Crystal record: MnHg3S2Te2 (R-3m)

This crystal was derived from SnGe3S2Te2 (R-3m; itself made from GeTe by substitution) by replacing Sn by Mn, then replacing Ge by Hg.

The geometry is from r2SCAN (VASP, 500 eV cutoff) under symmetry constraints. Values from PBEsol (VASP) and the machine-learned potential PET-OMat-S follow a separate relaxation.

Computing times, on virtual CPUs of a shared Intel Xeon server
Method | k-points | One run
r2SCAN (VASP) | 10×10×10 | not given
PBEsol (VASP) | 10×10×10 | not given
PET-OMat-S | n/a | under 1 s on 1 CPU
PBEsol+DMFT (w2dynamics) | 10×10×10 | 16 min on 8 CPUs
One run is the wall time to compute the 8-atom cell from scratch, at fixed geometry with those k-points, plus any analysis of its bands, orbitals and charges, which differs between methods. DMFT's k-points and times are for primitive cells, which can have fewer atoms, and one run covers its bands and all the iterations of its loop.

A machine-learned potential finds that this structure, once disturbed, distorts and gains at least 100 meV per atom. The formation energy's elemental references include antiferromagnetic fcc Mn and the S8 molecule. The density of states is a broadened average over interpolated bands, and can be 20% or more from the value at the Fermi level itself. The spins were started parallel, and another order may lie lower.

data_MnHg3S2Te2
_symmetry_space_group_name_H-M 'R-3m'
_symmetry_Int_Tables_number 166
_cell_length_a 4.036
_cell_length_b 4.036
_cell_length_c 40.401
_cell_angle_alpha 90
_cell_angle_beta 90
_cell_angle_gamma 120
loop_
_atom_site_label
_atom_site_fract_x
_atom_site_fract_y
_atom_site_fract_z
S1 0 0 0.366
Hg1 0 0 0.2599
Hg2 0 0 0.5
Mn1 0 0 0
Te1 0 0 0.1202

Formation energy (eV/atom): r2SCAN gives −0.222, PBEsol gives −0.084, PET-OMat-S gives −0.062
Spin moment per atom (μB): r2SCAN gives 0.60, PBEsol gives 0.58
Volume per atom (Å³): r2SCAN gives 23.75, PBEsol gives 22.69, PET-OMat-S gives 23.99
Density of states at E_F (states/eV per atom): r2SCAN gives 0.40, PBEsol gives 0.48

It has no band gap in r2SCAN. Dynamical mean-field theory (PBEsol+DMFT in w2dynamics; U = 6 eV and J = 0.76 eV on Mn d; a static U of 3 eV on S p and 2 eV on Te p) describes the paramagnet at 600 K. Such results depend on U and J, and some true Mott insulators stay metals. The paramagnet is a metal whose carriers scatter off the localised d electrons of Mn, so no mass enhancement is given. It has unscreened d moments of up to 4.8 μB.

At 0 K, PET-OMat-S finds it unstable, with imaginary vibration at the zone centre (down to 47i cm⁻¹).